Monoclinic Zn3Al5 from first principles

This crystal was modelled from Cd3Al5 (P2/m; itself made from Al by substitution) by replacing Cd by Zn.

Method
VASP relaxed the cell in r2SCAN, with PBE PAW potentials (Al, Zn), a 520 eV cutoff, Gaussian smearing of 0.1 eV.

Computing times, on virtual CPUs of a shared Intel Xeon server
Method | k-points | One run
r2SCAN (VASP) | 7×12×4 | 4.1 min on 4 CPUs
One run is the wall time to compute the 8-atom cell from scratch, at fixed geometry with those k-points, plus any analysis of its bands, orbitals and charges, which differs between methods.

In a related crystal, the density of states at E_F still moved on a denser k-mesh. The density of states is a broadened average over interpolated bands, and can be 20% or more from the value at the Fermi level itself.

Properties
Property | r2SCAN
Formation energy (eV/atom) | 0.052
Volume per atom (Å³) | 15.46
Density of states at E_F (states/eV per atom) | 0.28

It has no band gap in r2SCAN. The machine-learned potential SevenNet-0 has no result, as it relaxes the parent to another structure.

Stability
In r2SCAN it is unstable against its elements.

Structure
data_Zn3Al5
_symmetry_space_group_name_H-M 'P2/m'
_symmetry_Int_Tables_number 10
_cell_length_a 4.83
_cell_length_b 2.826
_cell_length_c 9.061
_cell_angle_alpha 90
_cell_angle_beta 90.35
_cell_angle_gamma 90
loop_
_atom_site_label
_atom_site_fract_x
_atom_site_fract_y
_atom_site_fract_z
Al1 0 0 0
Al2 0.3375 0 0.2516
Al3 0 0 0.5
Al4 0.5 0.5 0
Zn1 0.1628 0.5 0.7508
Zn2 0.5 0.5 0.5